Computed properties of Y4P3F3 (P2/m)

Y4P3F3 was derived from La4N3F3 (P2/m; itself made from Dy2O3 by substitution) by replacing La by Y, then replacing N by P.

Structure relaxed by PBE in our DFT code. Also run on that structure: the hybrid PBE0@PBE (GPAW). Relaxed separately: the machine-learned potential SevenNet-0.

Computing times, on virtual CPUs of a shared Intel Xeon (Granite Rapids) server
Method | k-points | One run
PBE (our DFT code) | 4×7×4 | 69 s on 1 CPU
PBE0@PBE (GPAW) | 2×4×2 | not given
SevenNet-0 | n/a | under 1 s on 1 CPU
One run is the wall time to compute the 10-atom cell from scratch, at fixed geometry with those k-points, plus any analysis of its bands, orbitals and charges, which differs between methods.

The cell's proportions changed by 47% as it relaxed. The formation energy's elemental references include orthorhombic P.

data_Y4P3F3
_symmetry_space_group_name_H-M 'P2/m'
_symmetry_Int_Tables_number 10
_cell_length_a 5.875
_cell_length_b 4.304
_cell_length_c 8.823
_cell_angle_alpha 90
_cell_angle_beta 95.85
_cell_angle_gamma 90
loop_
_atom_site_label
_atom_site_fract_x
_atom_site_fract_y
_atom_site_fract_z
P1 0.2821 0 0.6502
P2 0 0 0
F1 0.171 0.5 0.2948
F2 0.5 0.5 0
Y1 0.2432 0 0.3407
Y2 0.8 0.5 0.1554

Y has 2 F at 2.12 to 2.39 and 4 P at 2.72 to 3.19 Å.

Property | PBE | PBE0@PBE | SevenNet-0
Band gap (eV) | 0.16 | 1.44 | n/a
Formation energy (eV/atom) | −2.391 | n/a | −2.382
Volume per atom (Å³) | 22.19 | n/a | 22.25
Bulk modulus (GPa) | 71 | n/a | 72
Shear modulus (GPa) | 24 | n/a | 24
Highest TO phonon at Γ (cm⁻¹) | 519 | n/a | 472

The PBE gap is so narrow that the bands may be crossed or inverted.

At 0 K, PBE finds no imaginary vibration at the zone centre, though SevenNet-0 finds it unstable, with imaginary vibration at the zone centre (down to 51i cm⁻¹).